Crystal record: BiSc2AlN4 (Pmmm)

BiSc2AlN4 was modelled from YSc2InN4 (Pmmm; itself made from ScN by substitution) by replacing In by Al, then replacing Y by Bi.

Method
We optimised the atoms and lattice with plane-wave r2SCAN in our DFT code, keeping the symmetry. For comparison we relaxed it with the hybrid HSE06 (our DFT code) and PBEsol (our DFT code).

Computing times, on virtual CPUs of a shared AMD EPYC server
Method | k-points | One run
r2SCAN (our DFT code) | 12×8×6 | 54 s on 1 CPU
r2SCAN (VASP) | 12×8×6 | not given
PBEsol (our DFT code) | 12×8×6 | 34 s on 1 CPU
TASK (VASP) | 12×8×6 | not given
r2SCAN+SOC (our DFT code) | 12×8×6 | 83 s on 2 CPUs
PBE0 (our DFT code) | 5×4×3 | 42 s on 1 CPU
HSE06 (our DFT code) | 11×8×6 | 43 s on 6 CPUs
RPA@r2SCAN (VASP) | n/a | not given
One run is the wall time to compute the 8-atom cell from scratch, at fixed geometry with those k-points, plus any analysis of its bands, orbitals and charges, which differs between methods. Semilocal runs correct the energies, forces and stresses of PBE0 (our DFT code) for a coarse k-mesh, and a single run's time leaves them out. The RPA's time for a cell covers about twenty starts of its program, on the primitive cell and several k-meshes, which count as one run.

A machine-learned potential finds that this structure, once disturbed, distorts and gains at least 13 meV per atom.

Structure
The crystal is orthorhombic (Pmmm). Its primitive cell in extended XYZ format, in Å:
8
Lattice="3.1485 0 0 0 4.7087 0 0 0 6.4952" pbc="T T T"
N 0 2.354 4.563
N 1.574 0 3.248
N 0 2.354 1.932
N 1.574 0 0
Sc 0 0 4.772
Sc 0 0 1.723
Bi 1.574 2.354 0
Al 1.574 2.354 3.248

Sc has 6 N at 2.19 to 2.36 Å; Al has 6 N at 2.05 to 2.35 Å; Bi has 6 N at 2.35 to 2.49 Å.

Properties
Property | r2SCAN | HSE06 | PBEsol
Formation energy (eV/atom) | −1.013 | −0.894 | −0.976
Volume per atom (Å³) | 12.04 | 11.95 | 11.87
Bulk modulus (GPa) | n/a | 194 | 184
Shear modulus (GPa) | n/a | 113 | 106
Debye temperature from elasticity (K) | n/a | 597 | 578
Highest TO phonon at Γ (cm⁻¹) | 615 | 627 | 596

It has no band gap in r2SCAN. It has none in HSE06 either.

Stability
At 0 K, r2SCAN finds it unstable, with imaginary vibration at the zone centre (down to 236i cm⁻¹). The RPA's numerical error is about 5 meV per atom in a crystal with a clear gap and 15 in one without, or at times three times that, so it doesn't resolve smaller differences. In RPA@r2SCAN (VASP), at the r2SCAN geometry, this crystal's formation energy from the elements is −0.964 eV/atom.